Relaxed structures: Mg3Au

Films of Mg3Au with (0001) faces were cut to different thicknesses. Each has the bulk's composition, and bare surfaces. The in-plane lattice was held at the bulk's, and all atoms relaxed.

The (0001) surface of Mg3Au (P63/mmc), 17.1 Å film, relaxed in PBE (VASP):
16
Lattice="4.7063 0 0 -2.3532 4.0758 0 0 0 28.7648" pbc="T T F"
Mg 2.353 1.359 6.603
Au 0 2.717 7.935
Mg 0 0 8.029
Mg 2.353 1.359 9.512
Mg 0 2.717 10.745
Mg 0 0 12.221
Au 2.353 1.359 12.275
Mg 0 2.717 13.711
Mg 2.353 1.359 15.053
Mg 0 0 16.544
Au 0 2.717 16.49
Mg 2.353 1.359 18.02
Mg 0 2.717 19.253
Mg 0 0 20.735
Au 2.353 1.359 20.83
Mg 0 2.717 22.162
